Relaxed structures: PbGeHf2O6

In PbGeHf2O6, every Hf atom was replaced by Ti or Zr. Each began in the structure of PbGeHf2O6, and the atoms and the lattice relaxed within its symmetry.

PbGeTi2O6 (P4/mmm), held on the lattice of PbGeHf2O6, relaxed in PBEsol (Quantum ESPRESSO):
{"group": "P4/mmm", "cell": {"a": 4.091, "c": 8.18}, "sites": [["Ge", "1a", 0, 0, 0], ["O", "1c", 0.5, 0.5, 0], ["O", "1d", 0.5, 0.5, 0.5], ["O", "4i", 0, 0.5, 0.2391], ["Pb", "1b", 0, 0, 0.5], ["Ti", "2h", 0.5, 0.5, 0.2405]]}
